BeCd3Zn3Se7 (R3m)

BeCd3Zn3Se7 was modelled from MgCd3Zn3Se7 (R3m; itself made from ZnSe by substitution) by replacing Mg by Be.

How was it computed?
Quantum ESPRESSO relaxed the cell in PBEsol, with GBRV 1.5 ultrasoft PBEsol pseudopotentials, cutoffs of 60 Ry for the orbitals and 480 Ry for the density, and Gaussian smearing of 0.02 eV. A copy was also relaxed with the machine-learned potential PET-OMAD-S.

Computing times, on virtual CPUs of a shared server
Method | k-points | One run
PBEsol (Quantum ESPRESSO) | 7×7×7 | 5.8 min on 16 CPUs
PET-OMAD-S | n/a | under 1 s on 1 CPU
One run is the wall time to compute the 14-atom cell from scratch, at fixed geometry with those k-points, plus any analysis of its bands, orbitals and charges, which differs between methods.

What does the calculation predict?
Method | Band gap (eV) | Formation energy (eV/atom) | Volume per atom (Å³) | Bulk modulus (GPa)
PBEsol | 0.77 | −0.582 | 23.87 | n/a
PET-OMAD-S | n/a | −0.593 | 23.96 | 57

In PBEsol the gap is direct; the valence edge is mainly Se p; the conduction edge is mainly Zn s and Se s.

What is known of its stability?
At 0 K, PET-OMAD-S finds no imaginary vibration in a supercell of 56 atoms.

Where are the atoms?
The crystal is trigonal (R3m). Its primitive cell in fractional coordinates:
a, b, c = 4.05, 4.05, 23.643 Å; α, β, γ = 94.91°, 94.91°, 60°
Be 0.7132 0.7132 0.1395
Zn 0.0034 0.0034 0.0103
Zn 0.5722 0.5722 0.7166
Zn 0.1411 0.1411 0.4232
Se 0.3256 0.3256 0.9768
Se 0.6065 0.6065 0.8194
Se 0.8945 0.8945 0.6835
Se 0.1753 0.1753 0.526
Se 0.4633 0.4633 0.39
Se 0.7443 0.7443 0.2328
Se 0.038 0.038 0.114
Cd 0.2887 0.2887 0.866
Cd 0.8576 0.8576 0.5728
Cd 0.4264 0.4264 0.2792